Relaxed structures: Zr2InGa2

The amount of Si in Zr2InGa2 was varied, by putting it in place of one Ga atom in cells of 20 and 10 atoms. In each cell the atoms and the lattice relaxed.

Zr2InGa2 (P4/mbm), relaxed in PBEsol (our DFT code):
{"group": "P4/mbm", "cell": {"a": 6.916, "c": 3.946}, "sites": [["Ga", "4h", 0.1237, 0.3763, 0.5], ["In", "2b", 0, 0, 0.5], ["Zr", "4g", 0.1761, 0.6761, 0]]}

Zr2InGa2 (P4/mbm), relaxed in SOGGA11 (VASP):
{"group": "P4/mbm", "cell": {"a": 7.093, "c": 4.034}, "sites": [["Ga", "4h", 0.1239, 0.3761, 0.5], ["In", "2b", 0, 0, 0.5], ["Zr", "4g", 0.1766, 0.6766, 0]]}

Zr2InGa2 (P4/mbm), relaxed in r2SCAN+SOC (our DFT code):
{"group": "P4/mbm", "cell": {"a": 6.957, "c": 3.996}, "sites": [["Ga", "4h", 0.1234, 0.3766, 0.5], ["In", "2b", 0, 0, 0.5], ["Zr", "4g", 0.1767, 0.6767, 0]]}

Zr2InGa2 (P4/mbm), relaxed in HSE06 (our DFT code):
{"group": "P4/mbm", "cell": {"a": 6.959, "c": 3.991}, "sites": [["Ga", "4h", 0.1237, 0.3763, 0.5], ["In", "2b", 0, 0, 0.5], ["Zr", "4g", 0.1764, 0.6764, 0]]}

Si substituting for Ga in Zr2InGa2 (P4/mbm), 12.5% Si, relaxed in r2SCAN (our DFT code):
{"group": "Imm2", "cell": {"a": 7.958, "b": 9.874, "c": 9.794}, "sites": [["Ga", "2a", 0, 0, 0.8754], ["Ga", "2b", 0, 0.5, 0.3782], ["Ga", "2b", 0, 0.5, 0.6245], ["Ga", "4d", 0, 0.1243, 0.5009], ["Ga", "4d", 0, 0.3779, 0.998], ["In", "4d", 0, 0.2511, 0.7494], ["In", "4d", 0, 0.2531, 0.2518], ["Si", "2a", 0, 0, 0.1207], ["Zr", "4c", 0.2415, 0, 0.3187], ["Zr", "4c", 0.2499, 0.5, 0.1768], ["Zr", "8e", 0.2453, 0.1754, 0.0026]]}

Si substituting for Ga in Zr2InGa2 (P4/mbm), 12.5% Si, relaxed in PBEsol (our DFT code):
{"group": "Imm2", "cell": {"a": 7.868, "b": 9.807, "c": 9.732}, "sites": [["Ga", "2a", 0, 0, 0.875], ["Ga", "2b", 0, 0.5, 0.3778], ["Ga", "2b", 0, 0.5, 0.6249], ["Ga", "4d", 0, 0.1246, 0.5008], ["Ga", "4d", 0, 0.3775, 0.998], ["In", "4d", 0, 0.2509, 0.7495], ["In", "4d", 0, 0.2528, 0.2515], ["Si", "2a", 0, 0, 0.1212], ["Zr", "4c", 0.2423, 0, 0.3198], ["Zr", "4c", 0.2497, 0.5, 0.1761], ["Zr", "8e", 0.2457, 0.1746, 0.0024]]}

Si substituting for Ga in Zr2InGa2 (P4/mbm), 12.5% Si, relaxed in SOGGA11 (VASP):
{"group": "Imm2", "cell": {"a": 8.036, "b": 10.077, "c": 9.97}, "sites": [["Ga", "2a", 0, 0, 0.8753], ["Ga", "2b", 0, 0.5, 0.3779], ["Ga", "2b", 0, 0.5, 0.6247], ["Ga", "4d", 0, 0.1246, 0.5005], ["Ga", "4d", 0, 0.3777, 0.9982], ["In", "4d", 0, 0.2515, 0.7493], ["In", "4d", 0, 0.2545, 0.2524], ["Si", "2a", 0, 0, 0.121], ["Zr", "4c", 0.2393, 0, 0.317], ["Zr", "4c", 0.2493, 0, 0.6768], ["Zr", "8e", 0.2441, 0.1752, 0.0032]]}

Si substituting for Ga in Zr2InGa2 (P4/mbm), 12.5% Si, relaxed in r2SCAN+SOC (our DFT code):
{"group": "Imm2", "cell": {"a": 7.96, "b": 9.869, "c": 9.788}, "sites": [["Ga", "2a", 0, 0, 0.3755], ["Ga", "2a", 0, 0, 0.6218], ["Ga", "2b", 0, 0.5, 0.1246], ["Ga", "4d", 0, 0.1221, 0.002], ["Ga", "4d", 0, 0.3757, 0.4991], ["In", "4d", 0, 0.2469, 0.7482], ["In", "4d", 0, 0.2489, 0.2506], ["Si", "2b", 0, 0.5, 0.8793], ["Zr", "4c", 0.2414, 0.5, 0.6814], ["Zr", "4c", 0.2499, 0, 0.8231], ["Zr", "8e", 0.2453, 0.3246, 0.9975]]}

Si substituting for Ga in Zr2InGa2 (P4/mbm), 12.5% Si, relaxed in HSE06 (our DFT code):
{"group": "Imm2", "cell": {"a": 7.955, "b": 9.871, "c": 9.783}, "sites": [["Ga", "2a", 0, 0, 0.1222], ["Ga", "2a", 0, 0, 0.8749], ["Ga", "2b", 0, 0.5, 0.6252], ["Ga", "4d", 0, 0.1225, 0.5021], ["Ga", "4d", 0, 0.3751, 0.9989], ["In", "4d", 0, 0.2467, 0.2482], ["In", "4d", 0, 0.2487, 0.7507], ["Si", "2b", 0, 0.5, 0.3789], ["Zr", "4c", 0.2404, 0.5, 0.1812], ["Zr", "4c", 0.2499, 0, 0.3235], ["Zr", "8e", 0.2449, 0.3252, 0.4974]]}

Si substituting for Ga in Zr2InGa2 (P4/mbm), 25% Si, relaxed in r2SCAN (our DFT code):
10
Lattice="0 0 3.9538 6.9536 -0.0563 0 -0.0563 6.9536 0" pbc="T T T"
Zr 2.222 1.16 0
Zr 5.707 2.202 0
Zr 1.251 4.756 0
Zr 4.608 5.671 0
In 6.932 -0.049 1.977
Ga 4.322 0.818 1.977
Ga 0.841 2.623 1.977
In 3.456 3.427 1.977
Ga 6.071 4.29 1.977
Si 2.58 6.085 1.977

Si substituting for Ga in Zr2InGa2 (P4/mbm), 25% Si, relaxed in PBEsol (our DFT code):
10
Lattice="0 0 3.9115 6.908 -0.0509 0 -0.0509 6.908 0" pbc="T T T"
Zr 2.214 1.15 0
Zr 5.676 2.197 0
Zr 1.237 4.716 0
Zr 4.578 5.642 0
In 6.888 -0.044 1.956
Ga 4.298 0.819 1.956
Ga 0.841 2.604 1.956
In 3.436 3.408 1.956
Ga 6.033 4.27 1.956
Si 2.564 6.044 1.956

Si substituting for Ga in Zr2InGa2 (P4/mbm), 25% Si, relaxed in SOGGA11 (VASP):
10
Lattice="0 0 3.9878 7.0913 -0.0763 0 -0.0763 7.0913 0" pbc="T T T"
Zr 2.258 1.165 0
Zr 5.817 2.233 0
Zr 1.284 4.867 0
Zr 4.673 5.766 0
In 7.058 -0.067 1.994
Ga 4.408 0.824 1.994
Ga 0.853 2.67 1.994
In 3.517 3.474 1.994
Ga 6.177 4.361 1.994
Si 2.614 6.198 1.994

Si substituting for Ga in Zr2InGa2 (P4/mbm), 25% Si, relaxed in r2SCAN+SOC (our DFT code):
10
Lattice="0 0 3.9545 6.951 -0.0568 0 -0.0568 6.951 0" pbc="T T T"
Zr 2.221 1.159 0
Zr 5.705 2.201 0
Zr 1.251 4.755 0
Zr 4.606 5.669 0
In 6.929 -0.05 1.977
Ga 4.321 0.817 1.977
Ga 0.84 2.622 1.977
In 3.454 3.425 1.977
Ga 6.069 4.287 1.977
Si 2.579 6.083 1.977

Si substituting for Ga in Zr2InGa2 (P4/mbm), 25% Si, relaxed in HSE06 (our DFT code):
10
Lattice="0 0 3.9523 6.9469 -0.0614 0 -0.0614 6.9469 0" pbc="T T T"
Zr 2.223 1.151 0
Zr 5.702 2.197 0
Zr 1.248 4.753 0
Zr 4.594 5.666 0
In 6.925 -0.054 1.976
Ga 4.32 0.816 1.976
Ga 0.841 2.616 1.976
In 3.45 3.421 1.976
Ga 6.059 4.283 1.976
Si 2.57 6.074 1.976
